Tetragonal HfSi3C2Ge2 from first principles

This crystal was modelled from SnSi3C2Ge2 (P-4m2; itself made from SiGe by substitution) by replacing Sn by Ta, then replacing Ta by Hf.

How was it computed?
Structure relaxed by r2SCAN in the program VASP. Also run on that structure: the hybrid HSE06 (VASP). Relaxed separately: PBEsol (VASP) and the machine-learned potential SevenNet-l3i5.

Computing times, on virtual CPUs of a shared Intel Xeon server
Method | k-points | One run
r2SCAN (VASP) | 12×12×3 | not given
r2SCAN (GPAW) | 12×12×3 | 2.3 min on 4 CPUs
PBEsol (VASP) | 12×12×3 | not given
OFR2 (VASP) | 12×12×3 | not given
MS2 (GPAW) | 12×12×3 | 1.7 min on 6 CPUs
HSE06 (VASP) | 12×12×4 | not given
SevenNet-l3i5 | n/a | under 1 s on 1 CPU
One run is the wall time to compute the 8-atom cell from scratch, at fixed geometry with those k-points, plus any analysis of its bands, orbitals and charges, which differs between methods. HSE06 (VASP) takes its exact exchange from every second k-point along each axis.

A machine-learned potential finds that this structure, once disturbed, distorts and gains at least 64 meV per atom. The formation energy's elemental references include diamond-cubic C. HSE06 tends to make a metal's bands too wide and its moments too large, so a GGA is often nearer to measurement. The density of states is a broadened average over interpolated bands, and can be 20% or more from the value at the Fermi level itself.

Where are the atoms?
The crystal is tetragonal, P-4m2 (No. 115), with a = 3.098 Å, c = 12.606 Å. Its sites are C 2g (0, 1/2, 0.4140); Si 2e (0, 0, 0.3280), 1c (1/2, 1/2, 1/2); Ge 2g (1/2, 0, 0.1814); Hf 1b (1/2, 1/2, 0).

What does the calculation predict?
Property | Method and value
Formation energy (eV/atom) | r2SCAN gives 0.056, PBEsol gives 0.040, SevenNet-l3i5 gives 0.036
Volume per atom (Å³) | r2SCAN gives 15.13, PBEsol gives 14.95, SevenNet-l3i5 gives 15.66
Density of states at E_F (states/eV per atom) | r2SCAN gives 0.29, HSE06 gives 0.21, PBEsol gives 0.36

It has no band gap in r2SCAN. It has none in HSE06 either. The tight-binding model GFN1-xTB has no result, as it failed a test of convergence.

What is known of its stability?
At 0 K, SevenNet-l3i5 finds it unstable against strain. In r2SCAN it is unstable against its elements.